Trigonal WMo2TiSe8 from first principles

WMo2TiSe8 was modelled from WMo2VSe8 (P3m1; itself made from MoSe2 by substitution) by replacing V by Ti.

Method
We optimised the atoms and lattice with plane-wave rVV10 in our DFT code, keeping the symmetry. For comparison we relaxed it with the hybrid HSE06+D3(BJ) (our DFT code).

Computing times, on virtual CPUs of a shared AMD EPYC server
Method | k-points | One run
rVV10 (our DFT code) | 11×11×1 | 53 s on 1 CPU
r2SCAN+D3(BJ) (our DFT code) | 11×11×1 | 70 s on 1 CPU
HSE06+D3(BJ) (our DFT code) | 10×10×1 | 1.7 min on 6 CPUs
One run is the wall time to compute the 12-atom cell from scratch, at fixed geometry with those k-points, plus any analysis of its bands, orbitals and charges, which differs between methods.

HSE06+D3(BJ) (our DFT code): In tests on layered crystals, this functional made a layer's own lattice about 1% too small, and put the layers about 3% too close. HSE06+D3(BJ) tends to make a metal's bands too wide and its moments too large, so a GGA is often nearer to measurement. The density of states is a broadened average over interpolated bands, and can be 20% or more from the value at the Fermi level itself. The geometry comes from the rVV10 functional, which tends to make lattice constants too large, by up to about 3%.

Structure
{"space_group": "P3m1 (No. 156)", "abc_angstrom": [3.394, 3.394, 26.07], "angles": [90, 90, 120], "sites": [["Ti", "1a", 0, 0, 0.6253], ["Se", "1a", 0, 0, 0.4396], ["Se", "1b", 0.3333, 0.6667, 0.1889], ["Se", "1a", 0, 0, 0.3106], ["Se", "1b", 0.3333, 0.6667, 0.0605], ["Se", "1a", 0, 0, 0.939], ["Se", "1b", 0.3333, 0.6667, 0.6889], ["Se", "1a", 0, 0, 0.8107], ["Se", "1b", 0.3333, 0.6667, 0.5616], ["Mo", "1a", 0, 0, 0.1247], ["Mo", "1b", 0.3333, 0.6667, 0.8749], ["W", "1b", 0.3333, 0.6667, 0.3751]]}

Properties
Method | Formation energy (eV/atom) | Volume per atom (Å³) | Bulk modulus (GPa) | Density of states within 0.4 eV of E_F (states/eV per atom)
rVV10 | −0.641 | 21.67 | 48 | 0.20
HSE06+D3(BJ) | −0.812 | 19.25 | n/a | 0.08

It has no band gap in rVV10. It has none in HSE06+D3(BJ) either. VdW-DF2 in the program VASP disagrees on the volume per atom, giving 23.83 Å³.

Stability
At 0 K, rVV10 finds no imaginary vibration at the zone centre.